Computed properties of NaLi2Ba3SbBi2 (Cm)

This crystal was derived from Na3Ba3SbBi2 (P-62m) by replacing 66.7% of the Na by Li in an ordered pattern, then rearranging the Na and Li atoms into a pattern of space group Cm.

Method
PBEsol: plane-wave DFT (VASP), gave the structure
HSE06: hybrid DFT (VASP), at the PBEsol geometry
SevenNet-l3i5: machine-learned potential, relaxed for itself

Computing times, on virtual CPUs of a shared Intel Xeon server
Method | k-points | One run
PBEsol (VASP) | 3×3×3 | not given
r2SCAN (GPAW) | 3×3×3 | 28 min on 8 CPUs
HSE06 (VASP) | 2×2×2 | not given
r2SCANh (VASP) | 2×2×2 | not given
SevenNet-l3i5 | n/a | under 1 s on 1 CPU
One run is the wall time to compute the 18-atom cell from scratch, at fixed geometry with those k-points, plus any analysis of its bands, orbitals and charges, which differs between methods.

Spin-orbit coupling is left out of the properties listed below, though the crystal holds Bi and Sb.

Properties
Property | Method and value
Band gap (eV) | PBEsol gives 0.60, HSE06 gives 1.17
Formation energy (eV/atom) | PBEsol gives −0.847, SevenNet-l3i5 gives −0.829
Volume per atom (Å³) | PBEsol gives 33.10, SevenNet-l3i5 gives 34.84
Harmonic-mean electron mass (m_e) | PBEsol gives 0.270

In PBEsol the gap is direct in this ordered cell; the valence edge is mainly Bi p; the conduction edge is mainly Ba d.

Stability
At 0 K, SevenNet-l3i5 finds a vibration that is very soft or unstable. In PBEsol another ordering, of space group Amm2, lies 4 meV/atom lower.

Structure
The crystal is monoclinic, Cm (No. 8), with a = 16.418 Å, b = 10.022 Å, c = 8.323 Å, β = 119.5°. Its sites are Na 2a (0.0000, 0, 0.782), 2a (0.6155, 0, 0.246); Li 2a (0.4985, 0, 0.777), 2a (0.1181, 0, 0.255), 2a (0.8819, 0, 0.019), 2a (0.3813, 0, 0.009); Sb 4b (0.4952, 0.2504, 0.014); Ba 4b (0.0010, 0.2504, 0.433), 4b (0.2919, 0.2516, 0.596), 4b (0.2105, 0.2480, 0.014); Bi 2a (0.6679, 0, 0.692), 2a (0.1713, 0, 0.679), 2a (0.8350, 0, 0.339), 2a (0.3334, 0, 0.347).